Relaxed structures: SiGe5N8

Biaxial strain was applied to SiGe5N8 in the (001) plane. Positive strain is tensile. Indices refer to the conventional cell of the ordered crystal (Pm). On the hexagonal axes of the simpler crystal in which Ge and Si aren't told apart, (001) is of the type {10-10}. The atoms and the rest of the lattice relaxed, so that the only stress is the imposed one.

SiGe5N8 (Pm), -3% biaxial strain in the (001) plane, relaxed in r2SCAN (VASP):
{"group": "Pm", "cell": {"a": 7.724, "b": 2.962, "c": 8.058, "beta": 118.48}, "sites": [["Ge", "1a", 0.404, 0, 0.1709], ["Ge", "1a", 0.8316, 0, 0.2345], ["Ge", "1b", 0.1624, 0.5, 0.7662], ["Ge", "1b", 0.2457, 0.5, 0.4211], ["Ge", "1b", 0.6026, 0.5, 0.8276], ["N", "1a", 0.0091, 0, 0.6915], ["N", "1a", 0.3122, 0, 0.34], ["N", "1a", 0.6667, 0, 0.3367], ["N", "1a", 0.6847, 0, 0.9751], ["N", "1b", 0.3225, 0.5, 0.0239], ["N", "1b", 0.3368, 0.5, 0.6746], ["N", "1b", 0.6885, 0.5, 0.6486], ["N", "1b", 0.9791, 0.5, 0.3108], ["Si", "1a", 0.7542, 0, 0.5785]]}

SiGe5N8 (Pm), -3% biaxial strain in the (001) plane, relaxed in PBEsol (VASP):
{"group": "Pm", "cell": {"a": 7.729, "b": 2.961, "c": 8.066, "beta": 118.5}, "sites": [["Ge", "1a", 0.404, 0, 0.1687], ["Ge", "1a", 0.8336, 0, 0.2365], ["Ge", "1b", 0.1605, 0.5, 0.764], ["Ge", "1b", 0.2486, 0.5, 0.4219], ["Ge", "1b", 0.6023, 0.5, 0.8296], ["N", "1a", 0.0071, 0, 0.6905], ["N", "1a", 0.3145, 0, 0.3399], ["N", "1a", 0.6663, 0, 0.3358], ["N", "1a", 0.6855, 0, 0.9771], ["N", "1b", 0.3218, 0.5, 0.0218], ["N", "1b", 0.3369, 0.5, 0.6748], ["N", "1b", 0.686, 0.5, 0.6488], ["N", "1b", 0.9816, 0.5, 0.3132], ["Si", "1a", 0.7513, 0, 0.5776]]}

SiGe5N8 (Pm), -1.5% biaxial strain in the (001) plane, relaxed in r2SCAN (VASP):
{"group": "Pm", "cell": {"a": 7.843, "b": 3.008, "c": 8.019, "beta": 119.2}, "sites": [["Ge", "1a", 0.4063, 0, 0.1719], ["Ge", "1a", 0.8297, 0, 0.236], ["Ge", "1b", 0.1644, 0.5, 0.7647], ["Ge", "1b", 0.2402, 0.5, 0.4139], ["Ge", "1b", 0.6001, 0.5, 0.8266], ["N", "1a", 0.013, 0, 0.6942], ["N", "1a", 0.3062, 0, 0.3343], ["N", "1a", 0.6682, 0, 0.34], ["N", "1a", 0.6793, 0, 0.9737], ["N", "1b", 0.3278, 0.5, 0.0254], ["N", "1b", 0.3351, 0.5, 0.671], ["N", "1b", 0.6946, 0.5, 0.6541], ["N", "1b", 0.9755, 0.5, 0.3091], ["Si", "1a", 0.7596, 0, 0.5851]]}

SiGe5N8 (Pm), -1.5% biaxial strain in the (001) plane, relaxed in PBEsol (VASP):
{"group": "Pm", "cell": {"a": 7.848, "b": 3.006, "c": 8.025, "beta": 119.2}, "sites": [["Ge", "1a", 0.4065, 0, 0.1699], ["Ge", "1a", 0.8314, 0, 0.2378], ["Ge", "1b", 0.1628, 0.5, 0.7628], ["Ge", "1b", 0.2425, 0.5, 0.4143], ["Ge", "1b", 0.5997, 0.5, 0.8284], ["N", "1a", 0.0114, 0, 0.6935], ["N", "1a", 0.308, 0, 0.3341], ["N", "1a", 0.668, 0, 0.3393], ["N", "1a", 0.6798, 0, 0.9754], ["N", "1b", 0.3277, 0.5, 0.0235], ["N", "1b", 0.3351, 0.5, 0.6711], ["N", "1b", 0.6924, 0.5, 0.6543], ["N", "1b", 0.9775, 0.5, 0.3112], ["Si", "1a", 0.7572, 0, 0.5845]]}

SiGe5N8 (Pm), +1.5% biaxial strain in the (001) plane, relaxed in r2SCAN (VASP):
{"group": "Pm", "cell": {"a": 7.939, "b": 3.1, "c": 7.945, "beta": 118.83}, "sites": [["Ge", "1a", 0.2352, 0, 0.4099], ["Ge", "1a", 0.5878, 0, 0.8258], ["Ge", "1b", 0.4055, 0.5, 0.1683], ["Ge", "1b", 0.7725, 0.5, 0.5961], ["Ge", "1b", 0.8288, 0.5, 0.2285], ["N", "1a", 0.3213, 0, 0.0206], ["N", "1a", 0.3252, 0, 0.6711], ["N", "1a", 0.7003, 0, 0.67], ["N", "1a", 0.971, 0, 0.2943], ["N", "1b", 0.0418, 0.5, 0.7073], ["N", "1b", 0.3074, 0.5, 0.3369], ["N", "1b", 0.6627, 0.5, 0.9682], ["N", "1b", 0.6674, 0.5, 0.332], ["Si", "1a", 0.1731, 0, 0.771]]}

SiGe5N8 (Pm), +1.5% biaxial strain in the (001) plane, relaxed in PBEsol (VASP):
{"group": "Pm", "cell": {"a": 7.941, "b": 3.098, "c": 7.948, "beta": 118.81}, "sites": [["Ge", "1a", 0.2373, 0, 0.4102], ["Ge", "1a", 0.5876, 0, 0.8274], ["Ge", "1b", 0.406, 0.5, 0.1669], ["Ge", "1b", 0.7703, 0.5, 0.5957], ["Ge", "1b", 0.8305, 0.5, 0.2303], ["N", "1a", 0.3207, 0, 0.0194], ["N", "1a", 0.3254, 0, 0.6709], ["N", "1a", 0.6989, 0, 0.6703], ["N", "1a", 0.9728, 0, 0.2953], ["N", "1b", 0.0397, 0.5, 0.7055], ["N", "1b", 0.3094, 0.5, 0.337], ["N", "1b", 0.6625, 0.5, 0.97], ["N", "1b", 0.6675, 0.5, 0.332], ["Si", "1a", 0.1714, 0, 0.7691]]}

SiGe5N8 (Pm), +3% biaxial strain in the (001) plane, relaxed in r2SCAN (VASP):
{"group": "Pm", "cell": {"a": 7.896, "b": 3.145, "c": 7.911, "beta": 117.49}, "sites": [["Ge", "1a", 0.235, 0, 0.4116], ["Ge", "1a", 0.5858, 0, 0.8243], ["Ge", "1b", 0.4075, 0.5, 0.1699], ["Ge", "1b", 0.7724, 0.5, 0.5942], ["Ge", "1b", 0.8299, 0.5, 0.2231], ["N", "1a", 0.3222, 0, 0.0239], ["N", "1a", 0.3243, 0, 0.6726], ["N", "1a", 0.6986, 0, 0.6658], ["N", "1a", 0.9709, 0, 0.2889], ["N", "1b", 0.0421, 0.5, 0.7131], ["N", "1b", 0.3086, 0.5, 0.3407], ["N", "1b", 0.6617, 0.5, 0.9651], ["N", "1b", 0.6684, 0.5, 0.3304], ["Si", "1a", 0.1726, 0, 0.7764]]}

SiGe5N8 (Pm), +3% biaxial strain in the (001) plane, relaxed in PBEsol (VASP):
{"group": "Pm", "cell": {"a": 7.898, "b": 3.144, "c": 7.908, "beta": 117.44}, "sites": [["Ge", "1a", 0.2369, 0, 0.4115], ["Ge", "1a", 0.5849, 0, 0.8255], ["Ge", "1b", 0.4086, 0.5, 0.1686], ["Ge", "1b", 0.7706, 0.5, 0.5942], ["Ge", "1b", 0.8315, 0.5, 0.2244], ["N", "1a", 0.3221, 0, 0.0231], ["N", "1a", 0.3241, 0, 0.6722], ["N", "1a", 0.6973, 0, 0.6664], ["N", "1a", 0.9725, 0, 0.2893], ["N", "1b", 0.0402, 0.5, 0.7119], ["N", "1b", 0.3107, 0.5, 0.3407], ["N", "1b", 0.6607, 0.5, 0.9666], ["N", "1b", 0.669, 0.5, 0.3307], ["Si", "1a", 0.1709, 0, 0.7749]]}

SiGe5N8 (Pm), +3% biaxial strain in the (001) plane, other dimensions held, relaxed in r2SCAN (VASP):
{"group": "Pm", "cell": {"a": 8.045, "b": 3.145, "c": 8.049, "beta": 118.73}, "sites": [["Ge", "1a", 0.2318, 0, 0.4096], ["Ge", "1a", 0.5885, 0, 0.8235], ["Ge", "1b", 0.405, 0.5, 0.1707], ["Ge", "1b", 0.7752, 0.5, 0.5963], ["Ge", "1b", 0.826, 0.5, 0.226], ["N", "1a", 0.3227, 0, 0.0227], ["N", "1a", 0.3257, 0, 0.6714], ["N", "1a", 0.7022, 0, 0.6691], ["N", "1a", 0.9681, 0, 0.2933], ["N", "1b", 0.0445, 0.5, 0.7097], ["N", "1b", 0.3038, 0.5, 0.3364], ["N", "1b", 0.6632, 0.5, 0.9656], ["N", "1b", 0.6669, 0.5, 0.3318], ["Si", "1a", 0.1762, 0, 0.7737]]}

SiGe5N8 (Pm), +3% biaxial strain in the (001) plane, other dimensions held, relaxed in PBEsol (VASP):
{"group": "Pm", "cell": {"a": 8.044, "b": 3.144, "c": 8.05, "beta": 118.68}, "sites": [["Ge", "1a", 0.2335, 0, 0.4099], ["Ge", "1a", 0.5883, 0, 0.8248], ["Ge", "1b", 0.4054, 0.5, 0.1695], ["Ge", "1b", 0.7734, 0.5, 0.5958], ["Ge", "1b", 0.8274, 0.5, 0.2274], ["N", "1a", 0.3224, 0, 0.0219], ["N", "1a", 0.326, 0, 0.6713], ["N", "1a", 0.7009, 0, 0.6691], ["N", "1a", 0.9696, 0, 0.2945], ["N", "1b", 0.0428, 0.5, 0.7083], ["N", "1b", 0.3053, 0.5, 0.3365], ["N", "1b", 0.6632, 0.5, 0.9671], ["N", "1b", 0.6669, 0.5, 0.3318], ["Si", "1a", 0.1747, 0, 0.7722]]}
